Relaxed structures: BaSr2TeS2

Superlattices of BaSr2TeS2 and BaSr2TeSe2 were built with (001) interfaces. Each has n planes of S and then n of Se, and n was varied. Indices refer to the conventional cell of the ordered crystal (Cc). Each stands free: its atoms and lattice relaxed, so the two kinds of layer share one in-plane lattice. The two pure crystals are given unstrained, in the same structure.

BaSr2TeSeS (P1), 1 + 1 superlattice, relaxed in PBEsol:
12
Lattice="-1.306 2.2602 -7.3588 3.9113 -6.7864 0.0004 -7.8374 0.0056 -0.0029" pbc="T T T"
Te -0.035 -4.428 -5.519
Se -3.966 -2.281 -5.548
Se -7.751 -0.03 -5.5
Sr -6.524 -2.086 -3.662
Sr -2.585 -4.53 -3.619
Ba -2.62 -0.174 -3.628
S -5.208 0.025 -1.864
Te -5.271 -4.426 -1.833
S -1.331 -2.366 -1.824
Sr -0.188 -4.476 -0.072
Ba -7.705 -0.123 -0.05
Sr -3.88 -2.214 -0.017

BaSr2TeSeS (P1), 1 + 1 superlattice, relaxed in r2SCAN:
12
Lattice="-1.3242 2.2918 -7.4639 3.9669 -6.8832 -0.0004 -7.9504 0.0047 -0.0026" pbc="T T T"
Te -0.048 -4.497 -5.602
Se -4.012 -2.309 -5.628
Se -7.858 -0.033 -5.575
Sr -2.622 -4.595 -3.67
Sr -6.618 -2.12 -3.723
Ba -2.659 -0.175 -3.676
Te -5.343 -4.484 -1.864
S -5.291 0.02 -1.892
S -1.351 -2.405 -1.847
Sr -0.188 -4.538 -0.076
Sr -3.94 -2.251 -0.015
Ba -7.816 -0.122 -0.043

BaSr2TeSeS (P1), 2 + 2 superlattice, relaxed in HSE06:
24
Lattice="3.9603 -6.8723 -0.0022 -7.94 0.0031 0.0033 1.3272 -2.2936 -14.9036" pbc="T T T"
Se -1.36 -6.893 -13.099
Se -5.197 -4.624 -13.058
Te -1.377 -2.199 -13.083
Sr -3.953 -6.735 -11.194
Ba 0.018 -4.72 -11.177
Sr -3.978 -2.299 -11.158
Se 1.309 -6.96 -9.261
Se -2.62 -4.565 -9.3
Te -6.653 -2.213 -9.27
Sr -1.333 -6.898 -7.355
Sr -1.47 -2.209 -7.4
Ba -5.129 -4.658 -7.344
S -3.984 -2.279 -5.582
S -3.876 -6.901 -5.523
Te -0.054 -4.501 -5.546
Sr -6.57 -2.068 -3.776
Ba 1.327 -7.091 -3.708
Sr -2.654 -4.596 -3.686
S -1.329 -6.856 -1.93
Te 2.583 -4.482 -1.907
S -1.367 -2.403 -1.865
Sr -0.198 -4.535 -0.121
Ba -7.813 -0.125 -0.077
Sr -3.943 -2.258 -0.045

BaSr2TeSeS (P1), 2 + 2 superlattice, relaxed in PBEsol:
24
Lattice="3.9105 -6.7862 -0.0002 -7.8389 0.0038 0.0019 1.3079 -2.2621 -14.7161" pbc="T T T"
Se -1.355 -6.808 -12.934
Se -5.131 -4.565 -12.899
Te -1.354 -2.163 -12.914
Sr -3.902 -6.646 -11.046
Ba 0.021 -4.66 -11.045
Sr -3.934 -2.269 -11.02
Se -2.578 -4.499 -9.182
Te 1.262 -2.193 -9.151
Se 1.29 -6.869 -9.145
Sr -1.314 -6.808 -7.261
Ba -5.066 -4.602 -7.257
Sr -1.454 -2.18 -7.299
S -3.831 -6.811 -5.455
Te -0.047 -4.441 -5.47
S -3.945 -2.256 -5.511
Ba 1.315 -7 -3.665
Sr -6.488 -2.042 -3.721
Sr -2.628 -4.537 -3.644
S -1.301 -6.762 -1.904
Te 2.544 -4.429 -1.875
S -1.344 -2.372 -1.849
Sr -0.198 -4.48 -0.114
Ba -7.715 -0.127 -0.085
Sr -3.887 -2.223 -0.049

BaSr2TeSeS (P1), 2 + 2 superlattice, relaxed in r2SCAN:
24
Lattice="3.9668 -6.8838 -0.0011 -7.953 0.0031 0.0024 1.3276 -2.2959 -14.9291" pbc="T T T"
Se -1.365 -6.902 -13.12
Se -5.204 -4.631 -13.08
Te -1.383 -2.2 -13.104
Sr -3.96 -6.745 -11.213
Ba 0.019 -4.727 -11.197
Sr -3.988 -2.302 -11.178
Se 1.31 -6.974 -9.277
Se -2.625 -4.57 -9.317
Te -6.665 -2.212 -9.286
Sr -1.335 -6.907 -7.369
Ba -5.141 -4.667 -7.36
Sr -1.473 -2.213 -7.413
Te -0.058 -4.506 -5.555
S -3.995 -2.284 -5.592
S -3.881 -6.914 -5.533
Sr -6.583 -2.074 -3.779
Ba 1.331 -7.1 -3.715
Sr -2.662 -4.603 -3.694
S -1.328 -6.865 -1.932
Te -5.366 -4.484 -1.905
S -1.366 -2.41 -1.87
Sr -0.197 -4.543 -0.117
Ba -7.827 -0.126 -0.078
Sr -3.948 -2.261 -0.045

BaSr2TeSe2 (Cc), relaxed in PBEsol:
{"group": "Cc", "cell": {"a": 7.922, "b": 13.722, "c": 7.898, "beta": 109.51}, "sites": [["Ba", "4a", 0.0673, 0.087, 0.5002], ["Se", "4a", 0.3236, 0.4123, 0.2514], ["Se", "4a", 0.3329, 0.2478, 0.7476], ["Sr", "4a", 0.0841, 0.2486, 0.0023], ["Sr", "4a", 0.0964, 0.4102, 0.4977], ["Te", "4a", 0.3458, 0.084, 0.2508]]}

BaSr2TeSe2 (Cc), relaxed in r2SCAN:
{"group": "Cc", "cell": {"a": 8.035, "b": 13.92, "c": 8.011, "beta": 109.5}, "sites": [["Ba", "4a", 0.0677, 0.0871, 0.5008], ["Se", "4a", 0.3234, 0.4122, 0.2519], ["Se", "4a", 0.3329, 0.2484, 0.7475], ["Sr", "4a", 0.084, 0.2489, 0.0025], ["Sr", "4a", 0.0961, 0.4103, 0.4971], ["Te", "4a", 0.3459, 0.0846, 0.2502]]}
